Orthorhombic Sc4SnSe3 from first principles

Sc4SnSe3 was derived from Sc4GeSe3 (Cmmm) by replacing Ge by Sn.

Our DFT code relaxed the cell in r2SCAN, with our DFT code's soft PAW datasets, plane waves to 500 eV, Gaussian smearing of 0.1 eV. A copy was also relaxed with the hybrid HSE06 (our DFT code), PBEsol (our DFT code) and the machine-learned potential PET-OMat-S.

Computing times, on virtual CPUs of a shared AMD EPYC server
Method | k-points | One run
r2SCAN (our DFT code) | 6×6×9 | 60 s on 1 CPU
r2SCAN (VASP) | 6×6×9 | not given
PBEsol (our DFT code) | 6×6×9 | 39 s on 1 CPU
MS2 (VASP) | 6×6×9 | not given
MVS (VASP) | 6×6×9 | not given
HISS (our DFT code) | 5×5×7 | 48 s on 4 CPUs
HSE06 (our DFT code) | 5×5×7 | 41 s on 4 CPUs
PET-OMat-S | n/a | under 1 s on 1 CPU
One run is the wall time to compute the 8-atom cell from scratch, at fixed geometry with those k-points, plus any analysis of its bands, orbitals and charges, which differs between methods.

HSE06 tends to make a metal's bands too wide and its moments too large, so a GGA is often nearer to measurement. The density of states is a broadened average over interpolated bands, and can be 20% or more from the value at the Fermi level itself.

The crystal is orthorhombic (Cmmm). Its primitive cell in POSCAR format:
Sc4SnSe3
1.0
3.9618 -5.5868 0
3.9618 5.5868 0
0 0 3.9228
Sc Sn Se
4 1 3
Direct
0.2431 0.2431 0
0.7569 0.7569 0
0.752 0.248 0.5
0.248 0.752 0.5
0.5 0.5 0.5
0 0 0.5
0 0.5 0
0.5 0 0

Formation energy (eV/atom): r2SCAN gives −1.540, HSE06 gives −1.487, PBEsol gives −1.413, PET-OMat-S gives −1.335
Volume per atom (Å³): r2SCAN gives 21.71, HSE06 gives 21.49, PBEsol gives 20.87, PET-OMat-S gives 21.87
Bulk modulus (GPa): r2SCAN gives 78, HSE06 gives 80, PBEsol gives 82, PET-OMat-S gives 72
Density of states at E_F (states/eV per atom): r2SCAN gives 0.45, HSE06 gives 0.31, PBEsol gives 0.46
Shear modulus (GPa): r2SCAN gives 48, HSE06 gives 49, PBEsol gives 45, PET-OMat-S gives 37
Debye temperature from elasticity (K): r2SCAN gives 362, HSE06 gives 366, PBEsol gives 351, PET-OMat-S gives 322

It has no band gap in r2SCAN, and the states at the Fermi level are mainly Sc d. It has none in HISS or HSE06 either.

At 0 K, PBEsol finds no imaginary vibration at the zone centre.